Trigonal Ba3Mg2ZnB3O9F3 from first principles

This crystal was built from BaZnBO3F (P-6) by replacing 66.7% of the Zn by Mg in an ordered pattern.

Method
The geometry is from PBE (GPAW, 800 eV cutoff) under symmetry constraints. Single-point runs followed with the hybrid r2SCAN0 (VASP). Values from LDA+U (VASP; U = 7.5 eV on Zn d) and the machine-learned potential SevenNet-l3i5 follow a separate relaxation.

Computing times, on virtual CPUs of a shared server
Method | k-points | One run
PBE (GPAW) | 3×3×3 | 4.2 min on 6 CPUs
LDA+U (VASP) | 3×3×3 | not given
rSCAN (Quantum ESPRESSO) | 3×3×3 | not given
r2SCAN0 (VASP) | 2×2×2 | not given
SevenNet-l3i5 | n/a | 1.3 s on 1 CPU
One run is the wall time to compute the 21-atom cell from scratch, at fixed geometry with those k-points, plus any analysis of its bands, orbitals and charges, which differs between methods.

In PBE, the valence edge lies off the points of symmetry and was only roughly located, which at times puts the hole mass 10% or more off.

Properties
Property | Method and value
Band gap (eV) | PBE gives 4.00, r2SCAN0 gives 6.65, LDA+U gives 4.09
Formation energy (eV/atom) | PBE gives −2.817, SevenNet-l3i5 gives −2.847
Volume per atom (Å³) | PBE gives 13.96, LDA+U gives 12.90, SevenNet-l3i5 gives 14.10
Bulk modulus (GPa) | SevenNet-l3i5 gives 79
Harmonic-mean electron mass (m_e) | PBE gives 0.501
Harmonic-mean hole mass (m_e) | PBE gives 2.37

In PBE the gap is indirect; the valence edge is mainly O p.

Stability
At 0 K, SevenNet-l3i5 finds no imaginary vibration at the zone centre.

Structure
The crystal is trigonal, R3 (No. 146, hexagonal axes), with a = 8.953 Å, c = 12.667 Å. Its sites are B 9b (0.6635, 0.0001, 0.0000); O 9b (0.1528, 0.2561, 0.3290), 9b (0.4148, 0.2344, 0.0008), 9b (0.1584, 0.2559, 0.0037); F 3a (0, 0, 0.1665), 3a (0, 0, 0.4900), 3a (0, 0, 0.8438); Mg 3a (0, 0, 0.3292), 3a (0, 0, 0.0044); Zn 3a (0, 0, 0.6661); Ba 9b (0.3381, 0.0007, 0.1665). Mg has 2 F at 2.03 to 2.06 and 3 O at 2.00 Å; Zn has 2 F at 2.23 to 2.25 and 3 O at 1.97 Å; B has 3 O at 1.38 to 1.40 Å.